Tetragonal LuSbN2F2 from first principles

LuSbN2F2 was built from YTaN2F2 (P-4m2; itself made from ZrO2 by substitution) by replacing Y by Lu, then replacing Ta by Sb.

Method
Structure relaxed by PBE in the program Quantum ESPRESSO. Also run on that structure: the hybrid PBE0@PBE (GPAW). Relaxed separately: the machine-learned potential PET-MAD-S 1.6.

Computing times, on virtual CPUs of a shared server
Method | k-points | One run
PBE (Quantum ESPRESSO) | 7×7×5 | 2.2 min on 2 CPUs
revTPSS (VASP) | 7×7×5 | not given
PBE0@PBE (GPAW) | 4×4×3 | not given
PET-MAD-S 1.6 | n/a | under 1 s on 1 CPU
One run is the wall time to compute the 6-atom cell from scratch, at fixed geometry with those k-points, plus any analysis of its bands, orbitals and charges, which differs between methods.

A machine-learned potential finds that this structure, once disturbed, distorts and gains at least 15 meV per atom. PBE (Quantum ESPRESSO): With a pseudopotential that has Lu's f shell in the core, Lu's bonds to O and F come out up to 2% shorter than in all-electron runs with the same functional, and volumes up to 6% smaller.

Properties
Method | Band gap (eV) | Formation energy (eV/atom) | Volume per atom (Å³) | Harmonic-mean electron mass (m_e)
PBE | 0.44 | −1.582 | 12.89 | 0.256
PBE0@PBE | 2.23 | n/a | n/a | n/a
PET-MAD-S 1.6 | n/a | −1.734 | 12.72 | n/a

In PBE the gap is nearly direct; the valence edge is mainly N p; the conduction edge is mainly N p and Sb s.

Stability
At 0 K, PET-MAD-S 1.6 finds it unstable against strain.

Structure
The crystal is tetragonal (P-4m2). Its primitive cell in POSCAR format:
LuSbN2F2
1.0
3.6554 0 0
0 3.6554 0
0 0 5.7863
N F Lu Sb
2 2 1 1
Direct
0 0.5 0.811
0.5 0 0.189
0 0.5 0.3353
0.5 0 0.6647
0.5 0.5 0.5
0 0 0

Lu has 4 F at 2.06 and 4 N at 2.56 Å; Sb has 4 N at 2.13 Å.